Monoclinic TiNb5Ni9 from first principles

TiNb5Ni9 was derived from Ti2Ni3 (C2/m) by replacing 83.3% of the Ti by Nb in an ordered pattern.

How was it computed?
We optimised the atoms and lattice with plane-wave r2SCAN in our DFT code, keeping the symmetry. For comparison we relaxed it with the hybrid HSE06 (our DFT code) and PBEsol (our DFT code).

Computing times, on virtual CPUs of a shared AMD EPYC server
Method | k-points | One run
r2SCAN (our DFT code) | 6×6×6 | 2.1 min on 2 CPUs
r2SCAN (VASP) | 6×6×6 | not given
PBEsol (our DFT code) | 6×6×6 | 2.4 min on 1 CPU
r2SCAN+rVV10 (our DFT code) | 6×6×6 | 76 s on 2 CPUs
HSE06 (our DFT code) | 6×6×6 | 2.2 min on 12 CPUs
HSE12 (our DFT code) | 6×6×6 | 2.8 min on 12 CPUs
One run is the wall time to compute the 15-atom cell from scratch, at fixed geometry with those k-points, plus any analysis of its bands, orbitals and charges, which differs between methods.

The properties listed below are for a state with no moment on Ni. HSE06 tends to make a metal's bands too wide and its moments too large, so a GGA is often nearer to measurement. The density of states is a broadened average over interpolated bands, and can be 20% or more from the value at the Fermi level itself.

Where are the atoms?
The crystal is monoclinic (Cm). Its primitive cell in extended XYZ format, in Å:
15
Lattice="-4.1983 0 4.2958 4.3199 0 4.187 4.2591 5.5115 -0.0544" pbc="T T T"
Nb -1.469 0 5.137
Nb 2.739 3.668 0.819
Nb 2.8 1.843 5.061
Nb 1.587 3.69 3.347
Nb 1.647 1.822 7.589
Ti 1.536 0 3.361
Ni 4.299 0 4.194
Ni 4.346 3.692 4.187
Ni 0.087 1.82 4.242
Ni -0.789 0 2.528
Ni 3.487 3.683 6.746
Ni 3.426 1.829 2.505
Ni 0.941 0 5.917
Ni 0.945 3.679 5.951
Ni 0.884 1.833 1.71

What does the calculation predict?
Method | Formation energy (eV/atom) | Volume per atom (Å³) | Density of states within 0.4 eV of E_F (states/eV per atom)
r2SCAN | −0.131 | 13.28 | 0.93
HSE06 | −0.077 | 13.20 | 0.63
PBEsol | −0.173 | 13.06 | 0.98

It has no band gap in r2SCAN, and the states at the Fermi level are mainly Nb d and Ni d. It has none in HSE06 or HSE12 either.

What is known of its stability?
At 0 K, the machine-learned potential PET-OMat-S finds no imaginary vibration in a supercell of 60 atoms.